Relaxed structures: ZrRhSb

In ZrRhSb, a fraction x of the Sb atoms was replaced by As. Every composition used one cell of 12 atoms with 4 of these sites, and the atoms and the lattice relaxed.

ZrRhSb (F-43m), relaxed in HSE06 (VASP):
{"group": "F-43m", "cell": {"a": 6.263}, "sites": [["Rh", "4c", 0.25, 0.25, 0.25], ["Sb", "4b", 0, 0, 0.5], ["Zr", "4a", 0, 0, 0]]}

ZrRhSb (F-43m), relaxed in PBEsol (Quantum ESPRESSO):
{"group": "F-43m", "cell": {"a": 6.251}, "sites": [["Rh", "4c", 0.25, 0.25, 0.25], ["Sb", "4b", 0, 0, 0.5], ["Zr", "4a", 0, 0, 0]]}

ZrRhSb (F-43m), relaxed in GAM (VASP):
{"group": "F-43m", "cell": {"a": 6.327}, "sites": [["Rh", "4c", 0.25, 0.25, 0.25], ["Sb", "4b", 0, 0, 0.5], ["Zr", "4a", 0, 0, 0]]}

Zr4Rh4Sb3As (P-43m), relaxed in GAM (VASP):
{"group": "P-43m", "cell": {"a": 6.278}, "sites": [["As", "1b", 0.5, 0.5, 0.5], ["Rh", "4e", 0.2533, 0.2533, 0.2533], ["Sb", "3d", 0, 0, 0.5], ["Zr", "1a", 0, 0, 0], ["Zr", "3c", 0, 0.5, 0.5]]}

Zr2Rh2SbAs (P-4m2), relaxed in HSE06 (VASP):
{"group": "P-4m2", "cell": {"a": 4.353, "c": 6.162}, "sites": [["As", "1d", 0, 0, 0.5], ["Rh", "2g", 0, 0.5, 0.7437], ["Sb", "1b", 0.5, 0.5, 0], ["Zr", "1a", 0, 0, 0], ["Zr", "1c", 0.5, 0.5, 0.5]]}

Zr2Rh2SbAs (P-4m2), relaxed in PBEsol (Quantum ESPRESSO):
{"group": "P-4m2", "cell": {"a": 4.345, "c": 6.152}, "sites": [["As", "1d", 0, 0, 0.5], ["Rh", "2g", 0, 0.5, 0.7431], ["Sb", "1b", 0.5, 0.5, 0], ["Zr", "1a", 0, 0, 0], ["Zr", "1c", 0.5, 0.5, 0.5]]}

Zr2Rh2SbAs (P-4m2), relaxed in r2SCAN (VASP):
{"group": "P-4m2", "cell": {"a": 4.377, "c": 6.195}, "sites": [["As", "1d", 0, 0, 0.5], ["Rh", "2g", 0, 0.5, 0.7439], ["Sb", "1b", 0.5, 0.5, 0], ["Zr", "1a", 0, 0, 0], ["Zr", "1c", 0.5, 0.5, 0.5]]}

Zr2Rh2SbAs (P-4m2), relaxed in GAM (VASP):
{"group": "P-4m2", "cell": {"a": 4.4, "c": 6.233}, "sites": [["As", "1d", 0, 0, 0.5], ["Rh", "2g", 0, 0.5, 0.7436], ["Sb", "1b", 0.5, 0.5, 0], ["Zr", "1a", 0, 0, 0], ["Zr", "1c", 0.5, 0.5, 0.5]]}

Zr4Rh4SbAs3 (P-43m), relaxed in PBEsol (Quantum ESPRESSO):
{"group": "P-43m", "cell": {"a": 6.093}, "sites": [["As", "3c", 0, 0.5, 0.5], ["Rh", "4e", 0.2533, 0.2533, 0.7467], ["Sb", "1a", 0, 0, 0], ["Zr", "1b", 0.5, 0.5, 0.5], ["Zr", "3d", 0, 0, 0.5]]}

Zr4Rh4SbAs3 (P-43m), relaxed in r2SCAN (VASP):
{"group": "P-43m", "cell": {"a": 6.135}, "sites": [["As", "3c", 0, 0.5, 0.5], ["Rh", "4e", 0.253, 0.253, 0.747], ["Sb", "1a", 0, 0, 0], ["Zr", "1b", 0.5, 0.5, 0.5], ["Zr", "3d", 0, 0, 0.5]]}

Zr4Rh4SbAs3 (P-43m), relaxed in GAM (VASP):
{"group": "P-43m", "cell": {"a": 6.171}, "sites": [["As", "3c", 0, 0.5, 0.5], ["Rh", "4e", 0.2531, 0.2531, 0.7469], ["Sb", "1a", 0, 0, 0], ["Zr", "1b", 0.5, 0.5, 0.5], ["Zr", "3d", 0, 0, 0.5]]}

ZrRhAs (F-43m), relaxed in HSE06 (VASP):
{"group": "F-43m", "cell": {"a": 6.043}, "sites": [["As", "4b", 0, 0, 0.5], ["Rh", "4c", 0.25, 0.25, 0.25], ["Zr", "4a", 0, 0, 0]]}

ZrRhAs (F-43m), relaxed in GAM (VASP):
{"group": "F-43m", "cell": {"a": 6.112}, "sites": [["As", "4b", 0, 0, 0.5], ["Rh", "4c", 0.25, 0.25, 0.25], ["Zr", "4a", 0, 0, 0]]}
